Trigonal Pb2Si3C4Ge from first principles

Pb2Si3C4Ge was modelled from Sn2Si3C4Ge (P3m1; itself made from SiC by substitution) by replacing Sn by Pb.

rev-vdW-DF2: plane-wave DFT (VASP), gave the structure

Computing times, on virtual CPUs of a shared server
Method | k-points | Work | Runs | Total CPU time
rev-vdW-DF2 (VASP) | 12×12×2 | 4 cells of 10 atoms, relaxed | 22 | 89 min
LAK (VASP) | 12×12×2 | 4 cells of 10 atoms, fixed geometry | 15 | 95 min
This crystal was computed as one of a series. A total includes any relaxation, mostly from another method's geometry, and further runs for band edges, spin states, other properties or references, whose cells and meshes can differ.

A machine-learned potential finds that this structure, once disturbed, distorts and gains at least 8 meV per atom. The formation energy's elemental references include diamond-cubic C. The density of states is a broadened average over interpolated bands, and can be 20% or more from the value at the Fermi level itself.

The crystal is trigonal (P3m1). Its primitive cell in POSCAR format:
Pb2Si3C4Ge
1.0
-1.5984 2.7684 0
-1.5984 -2.7684 0
0 0 17.0956
C Si Ge Pb
4 3 1 2
Direct
0 0 0.9745
0.6667 0.3333 0.2648
0.3333 0.6667 0.1208
0.3333 0.6667 0.8298
0 0 0.8616
0.3333 0.6667 0.0089
0.6667 0.3333 0.1563
0 0 0.5046
0 0 0.3387
0.3333 0.6667 0.69

Formation energy (eV/atom): rev-vdW-DF2 gives 0.326
Volume per atom (Å³): rev-vdW-DF2 gives 15.13
Density of states at E_F (states/eV per atom): rev-vdW-DF2 gives 0.15

It has no band gap in rev-vdW-DF2.

In rev-vdW-DF2 it is unstable against its elements.